Relaxed structures: MoGe2

In strained MoGe2, one Mo atom in 9 was replaced by Ti, W or Pb. All runs used one cell of 27 atoms, in which the atoms and the lattice normal to the strained plane relaxed.

MoGe2 (I4/mmm), under +1% of biaxial strain in the (001) plane, relaxed in PBEsol (GPAW):
{"group": "I4/mmm", "cell": {"a": 3.332, "c": 8.15}, "sites": [["Ge", "4e", 0, 0, 0.3377], ["Mo", "2a", 0, 0, 0]]}

Ti substituting for Mo in MoGe2 (I4/mmm), under +1% of biaxial strain in the (001) plane, 1 in 9, relaxed in PBEsol (GPAW):
{"group": "I4/mmm", "cell": {"a": 9.995, "c": 8.182}, "sites": [["Ge", "4e", 0, 0, 0.3371], ["Ge", "16m", 0.1678, 0.1678, 0.1621], ["Ge", "16n", 0, 0.3327, 0.3374], ["Mo", "8h", 0.1672, 0.1672, 0.5], ["Mo", "8i", 0, 0.3345, 0], ["Ti", "2a", 0, 0, 0]]}

W substituting for Mo in MoGe2 (I4/mmm), under +1% of biaxial strain in the (001) plane, 1 in 9, relaxed in PBEsol (GPAW):
{"group": "I4/mmm", "cell": {"a": 9.995, "c": 8.152}, "sites": [["Ge", "4e", 0, 0, 0.3379], ["Ge", "16m", 0.1668, 0.1668, 0.1625], ["Ge", "16n", 0, 0.3334, 0.3377], ["Mo", "8h", 0.1669, 0.1669, 0.5], ["Mo", "8i", 0, 0.3335, 0], ["W", "2a", 0, 0, 0]]}

Pb substituting for Mo in MoGe2 (I4/mmm), under +1% of biaxial strain in the (001) plane, 1 in 9, relaxed in PBEsol (GPAW):
{"group": "I4/mmm", "cell": {"a": 9.995, "c": 8.368}, "sites": [["Ge", "4e", 0, 0, 0.3492], ["Ge", "16m", 0.1756, 0.1756, 0.1652], ["Ge", "16n", 0, 0.3331, 0.3378], ["Mo", "8h", 0.1662, 0.1662, 0.5], ["Mo", "8i", 0, 0.3375, 0], ["Pb", "2a", 0, 0, 0]]}
